Crystal record: VRh2Ga (Fm-3m)

VRh2Ga was built from VRu2Ga (Fm-3m) by replacing Ru by Rh.

We optimised the atoms and lattice with plane-wave r2SCAN in VASP, keeping the symmetry. For comparison we relaxed it with PBEsol (VASP) and the machine-learned potential PET-OMat-S.

Computing times, on virtual CPUs of a shared Intel Xeon server
Method | k-points | One run
r2SCAN (VASP) | 10×10×10 | not given
PBEsol (VASP) | 10×10×10 | not given
r2SCAN+SOC (VASP) | 10×10×10 | not given
rSCAN (VASP) | 10×10×10 | not given
MS-PBEl (VASP) | 10×10×10 | not given
RPA@PBEsol (VASP) | n/a | not given
PET-OMat-S | n/a | under 1 s on 1 CPU
PBEsol+DMFT (w2dynamics) | 18×18×18 | 9.3 min on 8 CPUs
One run is the wall time to compute the 4-atom cell from scratch, at fixed geometry with those k-points, plus any analysis of its bands, orbitals and charges, which differs between methods. The RPA's time for a cell covers about twenty starts of its program, on the primitive cell and several k-meshes, which count as one run. DMFT's k-points and times are for primitive cells, which can have fewer atoms, and one run covers its bands and all the iterations of its loop.

A machine-learned potential finds that this structure, once disturbed, distorts and gains at least 67 meV per atom. r2SCAN tends to overstate a metal's moments. The Fermi velocity is from interpolated bands, which at times puts it 10 to 20% too low. The density of states is a broadened average over interpolated bands, and can be 20% or more from the value at the Fermi level itself. Bulk VRh2Ga was computed with parallel spins. At its relaxed geometry under PBEsol, the lower of two antiparallel starts ends about 25 meV per magnetic atom higher, and no other order was tried. That test may not hold for r2SCAN, which finds much larger moments.

{"space_group": "Fm-3m (No. 225)", "abc_angstrom": [6.039, 6.039, 6.039], "angles": [90, 90, 90], "sites": [["V", "4a", 0, 0, 0], ["Ga", "4b", 0, 0, 0.5], ["Rh", "8c", 0.25, 0.25, 0.25]]}

Property | r2SCAN | PBEsol | PET-OMat-S
Formation energy (eV/atom) | −0.582 | −0.490 | −0.478
Spin moment per atom (μB) | 0.49 | 0.39 | n/a
Volume per atom (Å³) | 13.76 | 13.48 | 14.00
Density of states at E_F (states/eV per atom) | 1.00 | 1.35 | n/a
Highest phonon at Γ (cm⁻¹) | n/a | 209 | 196
Mean Fermi velocity (10⁵ m/s) | 1.9 | 1.8 | n/a

It has no band gap in r2SCAN, and the states at the Fermi level are mainly V d and Rh d. The hybrid HSE06 in the program VASP has no result, as it failed a test of convergence. Dynamical mean-field theory (PBEsol+DMFT in w2dynamics; U = 4.5 eV and J = 0.67 eV on Rh d; U = 4.9 eV and J = 0.64 eV on V d) describes the paramagnet at 600 K. Such results depend on U and J. The paramagnet is a metal whose quasiparticles are damped, so its mass enhancement is rough. It has a mass enhancement of 1.8 and unscreened d moments of up to 1.2 μB.

At 0 K, PBEsol finds it unstable against strain. The RPA's numerical error is about 5 meV per atom in a crystal with a clear gap and 15 in one without (40 in a magnetic metal), or at times three times that, so it doesn't resolve smaller differences. In RPA@PBEsol (VASP), at the r2SCAN geometry and so with some strain energy, this crystal's formation energy from the elements is −0.569 eV/atom.